Relaxed structures: Cr2AlB2

In strained Cr2AlB2, one Al atom in 5 was replaced by Ga or Cd. All runs used one cell of 25 atoms, in which the atoms and the lattice normal to the strained plane relaxed.

Cr2AlB2 (Cmmm), under +1% of biaxial strain in the (100) plane (on the ordered crystal's own axes), relaxed in PBEsol (VASP):
{"group": "Cmmm", "cell": {"a": 2.891, "b": 11.085, "c": 2.93}, "sites": [["Al", "2a", 0, 0, 0], ["B", "4i", 0, 0.2054, 0], ["Cr", "4j", 0, 0.3511, 0.5]]}

Ga substituting for Al in Cr2AlB2 (Cmmm), under +1% of biaxial strain in the (100) plane (on the ordered crystal's own axes), 1 in 5, relaxed in PBEsol (VASP):
{"group": "C2/m", "cell": {"a": 6.536, "b": 11.085, "c": 6.483, "beta": 90.61}, "sites": [["Al", "4i", 0.0977, 0.5, 0.2004], ["Al", "4i", 0.201, 0, 0.4026], ["B", "4g", 0, 0.2078, 0], ["B", "8j", 0.1, 0.2951, 0.2002], ["B", "8j", 0.1998, 0.2055, 0.4001], ["Cr", "4h", 0, 0.351, 0.5], ["Cr", "8j", 0.1002, 0.1489, 0.7], ["Cr", "8j", 0.2003, 0.3514, 0.8997], ["Ga", "2a", 0, 0, 0]]}

Cd substituting for Al in Cr2AlB2 (Cmmm), under +1% of biaxial strain in the (100) plane (on the ordered crystal's own axes), 1 in 5, relaxed in PBEsol (VASP):
{"group": "C2/m", "cell": {"a": 6.547, "b": 11.085, "c": 6.525, "beta": 90.22}, "sites": [["Al", "4i", 0.0964, 0.5, 0.2006], ["Al", "4i", 0.2026, 0, 0.4051], ["B", "4g", 0, 0.2115, 0], ["B", "8j", 0.1009, 0.2956, 0.2009], ["B", "8j", 0.1998, 0.2059, 0.4003], ["Cd", "2a", 0, 0, 0], ["Cr", "4h", 0, 0.3513, 0.5], ["Cr", "8j", 0.1007, 0.1511, 0.6963], ["Cr", "8j", 0.1975, 0.3497, 0.8978]]}
